Relaxed structures: Nb2CN

Shear strain was applied to Nb2CN between [110] and [001]. The strain is the decrease of the right angle between them, in hundredths of a radian. Indices refer to the conventional cell of the ordered crystal (P4/mmm). On the cubic axes of the simpler crystal in which C and N aren't told apart, [001] is of the type <100> and [110] is of the type <100>. Only the atoms relaxed in the strained cells.

Nb2CN (P4/mmm), unstable to distortion according to a learned potential, relaxed in LAK (VASP):
{"group": "P4/mmm", "cell": {"a": 3.195, "c": 4.514}, "sites": [["C", "1d", 0.5, 0.5, 0.5], ["N", "1a", 0, 0, 0], ["Nb", "1b", 0, 0, 0.5], ["Nb", "1c", 0.5, 0.5, 0]]}

Nb2CN (P4/mmm), unstable to distortion according to a learned potential, relaxed in PBE (CP2K):
{"group": "P4/mmm", "cell": {"a": 3.158, "c": 4.465}, "sites": [["C", "1d", 0.5, 0.5, 0.5], ["N", "1a", 0, 0, 0], ["Nb", "1b", 0, 0, 0.5], ["Nb", "1c", 0.5, 0.5, 0]]}

Nb2CN (P4/mmm), +0.75% shear strain between [110] and [001], relaxed in PBEsol (VASP):
{"group": "C2/m", "cell": {"a": 4.414, "b": 4.414, "c": 4.411, "beta": 90.43}, "sites": [["C", "2d", 0, 0.5, 0.5], ["N", "2a", 0, 0, 0], ["Nb", "2b", 0, 0.5, 0], ["Nb", "2c", 0, 0, 0.5]]}

Nb2CN (P4/mmm), +0.75% shear strain between [110] and [001], relaxed in PBE (CP2K):
{"group": "C2/m", "cell": {"a": 4.467, "b": 4.467, "c": 4.465, "beta": 90.43}, "sites": [["C", "2d", 0, 0.5, 0.5], ["N", "2a", 0, 0, 0], ["Nb", "2b", 0, 0.5, 0], ["Nb", "2c", 0, 0, 0.5]]}

Nb2CN (P4/mmm), +1.5% shear strain between [110] and [001], relaxed in PBEsol (VASP):
{"group": "C2/m", "cell": {"a": 4.414, "b": 4.414, "c": 4.411, "beta": 90.86}, "sites": [["C", "2d", 0, 0.5, 0.5], ["N", "2a", 0, 0, 0], ["Nb", "2b", 0, 0.5, 0], ["Nb", "2c", 0, 0, 0.5]]}

Nb2CN (P4/mmm), +1.5% shear strain between [110] and [001], relaxed in PBE (CP2K):
{"group": "C2/m", "cell": {"a": 4.467, "b": 4.467, "c": 4.465, "beta": 90.86}, "sites": [["C", "2d", 0, 0.5, 0.5], ["N", "2a", 0, 0, 0], ["Nb", "2b", 0, 0.5, 0], ["Nb", "2c", 0, 0, 0.5]]}

Nb2CN (P4/mmm), +2.25% shear strain between [110] and [001], relaxed in PBEsol (VASP):
{"group": "C2/m", "cell": {"a": 4.414, "b": 4.414, "c": 4.412, "beta": 91.29}, "sites": [["C", "2d", 0, 0.5, 0.5], ["N", "2a", 0, 0, 0], ["Nb", "2b", 0, 0.5, 0], ["Nb", "2c", 0, 0, 0.5]]}

Nb2CN (P4/mmm), +2.25% shear strain between [110] and [001], relaxed in LAK (VASP):
{"group": "C2/m", "cell": {"a": 4.518, "b": 4.518, "c": 4.514, "beta": 91.29}, "sites": [["C", "2d", 0, 0.5, 0.5], ["N", "2a", 0, 0, 0], ["Nb", "2b", 0, 0.5, 0], ["Nb", "2c", 0, 0, 0.5]]}

Nb2CN (P4/mmm), +2.25% shear strain between [110] and [001], relaxed in PBE (CP2K):
{"group": "C2/m", "cell": {"a": 4.467, "b": 4.467, "c": 4.465, "beta": 91.29}, "sites": [["C", "2d", 0, 0.5, 0.5], ["N", "2a", 0, 0, 0], ["Nb", "2b", 0, 0.5, 0], ["Nb", "2c", 0, 0, 0.5]]}
